Relaxed structures: ZrGe

Biaxial strain was applied to ZrGe in the (001) plane. Positive strain is tensile. The atoms and the rest of the lattice relaxed, so that the only stress is the imposed one.

ZrGe (Cmcm), relaxed in HSE06 (our DFT code):
{"group": "Cmcm", "cell": {"a": 3.814, "b": 10.108, "c": 3.854}, "sites": [["Ge", "4c", 0, 0.4123, 0.75], ["Zr", "4c", 0, 0.1426, 0.75]]}

ZrGe (Cmcm), relaxed in HSE12 (our DFT code):
{"group": "Cmcm", "cell": {"a": 3.809, "b": 10.095, "c": 3.848}, "sites": [["Ge", "4c", 0, 0.4125, 0.75], ["Zr", "4c", 0, 0.1428, 0.75]]}

ZrGe (Cmcm), -3% biaxial strain in the (001) plane, relaxed in r2SCAN (our DFT code):
{"group": "Cmcm", "cell": {"a": 3.714, "b": 9.839, "c": 3.977}, "sites": [["Ge", "4c", 0, 0.4131, 0.75], ["Zr", "4c", 0, 0.1416, 0.75]]}

ZrGe (Cmcm), -3% biaxial strain in the (001) plane, relaxed in PBEsol (our DFT code):
{"group": "Cmcm", "cell": {"a": 3.67, "b": 9.768, "c": 3.954}, "sites": [["Ge", "4c", 0, 0.4137, 0.75], ["Zr", "4c", 0, 0.1421, 0.75]]}

ZrGe (Cmcm), -3% biaxial strain in the (001) plane, relaxed in LDA (VASP):
{"group": "Cmcm", "cell": {"a": 3.646, "b": 9.705, "c": 3.927}, "sites": [["Ge", "4c", 0, 0.4135, 0.75], ["Zr", "4c", 0, 0.1419, 0.75]]}

ZrGe (Cmcm), -3% biaxial strain in the (001) plane, relaxed in OFR2 (VASP):
{"group": "Cmcm", "cell": {"a": 3.688, "b": 9.783, "c": 3.966}, "sites": [["Ge", "4c", 0, 0.4127, 0.75], ["Zr", "4c", 0, 0.1413, 0.75]]}

ZrGe (Cmcm), -3% biaxial strain in the (001) plane, relaxed in SCAN (VASP):
{"group": "Cmcm", "cell": {"a": 3.681, "b": 9.832, "c": 3.985}, "sites": [["Ge", "4c", 0, 0.4137, 0.75], ["Zr", "4c", 0, 0.1423, 0.75]]}

ZrGe (Cmcm), -3% biaxial strain in the (001) plane, relaxed in HSE06 (our DFT code):
{"group": "Cmcm", "cell": {"a": 3.7, "b": 9.805, "c": 3.96}, "sites": [["Ge", "4c", 0, 0.4133, 0.75], ["Zr", "4c", 0, 0.1419, 0.75]]}

ZrGe (Cmcm), -3% biaxial strain in the (001) plane, relaxed in HSE12 (our DFT code):
{"group": "Cmcm", "cell": {"a": 3.696, "b": 9.792, "c": 3.951}, "sites": [["Ge", "4c", 0, 0.4135, 0.75], ["Zr", "4c", 0, 0.1422, 0.75]]}

ZrGe (Cmcm), -1.5% biaxial strain in the (001) plane, relaxed in r2SCAN (our DFT code):
{"group": "Cmcm", "cell": {"a": 3.772, "b": 9.992, "c": 3.917}, "sites": [["Ge", "4c", 0, 0.4122, 0.75], ["Zr", "4c", 0, 0.1417, 0.75]]}

ZrGe (Cmcm), -1.5% biaxial strain in the (001) plane, relaxed in PBEsol (our DFT code):
{"group": "Cmcm", "cell": {"a": 3.726, "b": 9.919, "c": 3.894}, "sites": [["Ge", "4c", 0, 0.4129, 0.75], ["Zr", "4c", 0, 0.1424, 0.75]]}

ZrGe (Cmcm), -1.5% biaxial strain in the (001) plane, relaxed in LDA (VASP):
{"group": "Cmcm", "cell": {"a": 3.703, "b": 9.855, "c": 3.868}, "sites": [["Ge", "4c", 0, 0.4128, 0.75], ["Zr", "4c", 0, 0.1423, 0.75]]}

ZrGe (Cmcm), -1.5% biaxial strain in the (001) plane, relaxed in OFR2 (VASP):
{"group": "Cmcm", "cell": {"a": 3.745, "b": 9.934, "c": 3.904}, "sites": [["Ge", "4c", 0, 0.4116, 0.75], ["Zr", "4c", 0, 0.1414, 0.75]]}

ZrGe (Cmcm), -1.5% biaxial strain in the (001) plane, relaxed in SCAN (VASP):
{"group": "Cmcm", "cell": {"a": 3.738, "b": 9.984, "c": 3.923}, "sites": [["Ge", "4c", 0, 0.4127, 0.75], ["Zr", "4c", 0, 0.1425, 0.75]]}

ZrGe (Cmcm), -1.5% biaxial strain in the (001) plane, relaxed in HSE06 (our DFT code):
{"group": "Cmcm", "cell": {"a": 3.758, "b": 9.957, "c": 3.904}, "sites": [["Ge", "4c", 0, 0.4127, 0.75], ["Zr", "4c", 0, 0.1423, 0.75]]}

ZrGe (Cmcm), -1.5% biaxial strain in the (001) plane, relaxed in HSE12 (our DFT code):
{"group": "Cmcm", "cell": {"a": 3.753, "b": 9.943, "c": 3.897}, "sites": [["Ge", "4c", 0, 0.4128, 0.75], ["Zr", "4c", 0, 0.1424, 0.75]]}

ZrGe (Cmcm), +1.5% biaxial strain in the (001) plane, relaxed in r2SCAN (our DFT code):
{"group": "Cmcm", "cell": {"a": 3.887, "b": 10.296, "c": 3.818}, "sites": [["Ge", "4c", 0, 0.4117, 0.25], ["Zr", "4c", 0, 0.1428, 0.25]]}

ZrGe (Cmcm), +1.5% biaxial strain in the (001) plane, relaxed in PBEsol (our DFT code):
{"group": "Cmcm", "cell": {"a": 3.84, "b": 10.221, "c": 3.793}, "sites": [["Ge", "4c", 0, 0.4121, 0.25], ["Zr", "4c", 0, 0.1432, 0.25]]}

ZrGe (Cmcm), +1.5% biaxial strain in the (001) plane, relaxed in LDA (VASP):
{"group": "Cmcm", "cell": {"a": 3.816, "b": 10.155, "c": 3.768}, "sites": [["Ge", "4c", 0, 0.412, 0.25], ["Zr", "4c", 0, 0.1432, 0.25]]}

ZrGe (Cmcm), +1.5% biaxial strain in the (001) plane, relaxed in OFR2 (VASP):
{"group": "Cmcm", "cell": {"a": 3.86, "b": 10.237, "c": 3.804}, "sites": [["Ge", "4c", 0, 0.4112, 0.25], ["Zr", "4c", 0, 0.1426, 0.25]]}

ZrGe (Cmcm), +1.5% biaxial strain in the (001) plane, relaxed in SCAN (VASP):
{"group": "Cmcm", "cell": {"a": 3.852, "b": 10.289, "c": 3.821}, "sites": [["Ge", "4c", 0, 0.4118, 0.25], ["Zr", "4c", 0, 0.1432, 0.25]]}

ZrGe (Cmcm), +1.5% biaxial strain in the (001) plane, relaxed in HSE06 (our DFT code):
{"group": "Cmcm", "cell": {"a": 3.872, "b": 10.26, "c": 3.808}, "sites": [["Ge", "4c", 0, 0.412, 0.25], ["Zr", "4c", 0, 0.1431, 0.25]]}

ZrGe (Cmcm), +1.5% biaxial strain in the (001) plane, relaxed in HSE12 (our DFT code):
{"group": "Cmcm", "cell": {"a": 3.868, "b": 10.246, "c": 3.801}, "sites": [["Ge", "4c", 0, 0.4123, 0.25], ["Zr", "4c", 0, 0.1433, 0.25]]}

ZrGe (Cmcm), +3% biaxial strain in the (001) plane, relaxed in r2SCAN (our DFT code):
{"group": "Cmcm", "cell": {"a": 3.944, "b": 10.448, "c": 3.775}, "sites": [["Ge", "4c", 0, 0.4113, 0.25], ["Zr", "4c", 0, 0.1431, 0.25]]}

ZrGe (Cmcm), +3% biaxial strain in the (001) plane, relaxed in PBEsol (our DFT code):
{"group": "Cmcm", "cell": {"a": 3.897, "b": 10.372, "c": 3.749}, "sites": [["Ge", "4c", 0, 0.4116, 0.25], ["Zr", "4c", 0, 0.1435, 0.25]]}

ZrGe (Cmcm), +3% biaxial strain in the (001) plane, relaxed in LDA (VASP):
{"group": "Cmcm", "cell": {"a": 3.872, "b": 10.305, "c": 3.724}, "sites": [["Ge", "4c", 0, 0.4116, 0.25], ["Zr", "4c", 0, 0.1436, 0.25]]}

ZrGe (Cmcm), +3% biaxial strain in the (001) plane, relaxed in OFR2 (VASP):
{"group": "Cmcm", "cell": {"a": 3.917, "b": 10.388, "c": 3.76}, "sites": [["Ge", "4c", 0, 0.4109, 0.25], ["Zr", "4c", 0, 0.1431, 0.25]]}

ZrGe (Cmcm), +3% biaxial strain in the (001) plane, relaxed in SCAN (VASP):
{"group": "Cmcm", "cell": {"a": 3.909, "b": 10.441, "c": 3.775}, "sites": [["Ge", "4c", 0, 0.4113, 0.25], ["Zr", "4c", 0, 0.1434, 0.25]]}

ZrGe (Cmcm), +3% biaxial strain in the (001) plane, relaxed in HSE06 (our DFT code):
{"group": "Cmcm", "cell": {"a": 3.929, "b": 10.412, "c": 3.763}, "sites": [["Ge", "4c", 0, 0.4116, 0.25], ["Zr", "4c", 0, 0.1436, 0.25]]}

ZrGe (Cmcm), +3% biaxial strain in the (001) plane, relaxed in HSE12 (our DFT code):
{"group": "Cmcm", "cell": {"a": 3.925, "b": 10.397, "c": 3.756}, "sites": [["Ge", "4c", 0, 0.4119, 0.25], ["Zr", "4c", 0, 0.1439, 0.25]]}

ZrGe (Cmcm), +3% biaxial strain in the (001) plane, other dimensions held, relaxed in r2SCAN (our DFT code):
{"group": "Cmcm", "cell": {"a": 3.944, "b": 10.448, "c": 3.865}, "sites": [["Ge", "4c", 0, 0.4103, 0.25], ["Zr", "4c", 0, 0.1418, 0.25]]}

ZrGe (Cmcm), +3% biaxial strain in the (001) plane, other dimensions held, relaxed in PBEsol (our DFT code):
{"group": "Cmcm", "cell": {"a": 3.897, "b": 10.372, "c": 3.841}, "sites": [["Ge", "4c", 0, 0.411, 0.25], ["Zr", "4c", 0, 0.1425, 0.25]]}

ZrGe (Cmcm), +3% biaxial strain in the (001) plane, other dimensions held, relaxed in LDA (VASP):
{"group": "Cmcm", "cell": {"a": 3.872, "b": 10.305, "c": 3.816}, "sites": [["Ge", "4c", 0, 0.4109, 0.25], ["Zr", "4c", 0, 0.1423, 0.25]]}

ZrGe (Cmcm), +3% biaxial strain in the (001) plane, other dimensions held, relaxed in OFR2 (VASP):
{"group": "Cmcm", "cell": {"a": 3.917, "b": 10.388, "c": 3.852}, "sites": [["Ge", "4c", 0, 0.4098, 0.25], ["Zr", "4c", 0, 0.1415, 0.25]]}

ZrGe (Cmcm), +3% biaxial strain in the (001) plane, other dimensions held, relaxed in SCAN (VASP):
{"group": "Cmcm", "cell": {"a": 3.909, "b": 10.441, "c": 3.87}, "sites": [["Ge", "4c", 0, 0.4107, 0.25], ["Zr", "4c", 0, 0.1423, 0.25]]}

ZrGe (Cmcm), +3% biaxial strain in the (001) plane, other dimensions held, relaxed in HSE06 (our DFT code):
{"group": "Cmcm", "cell": {"a": 3.929, "b": 10.412, "c": 3.853}, "sites": [["Ge", "4c", 0, 0.4108, 0.25], ["Zr", "4c", 0, 0.1423, 0.25]]}

ZrGe (Cmcm), +3% biaxial strain in the (001) plane, other dimensions held, relaxed in HSE12 (our DFT code):
{"group": "Cmcm", "cell": {"a": 3.925, "b": 10.397, "c": 3.847}, "sites": [["Ge", "4c", 0, 0.4111, 0.25], ["Zr", "4c", 0, 0.1425, 0.25]]}
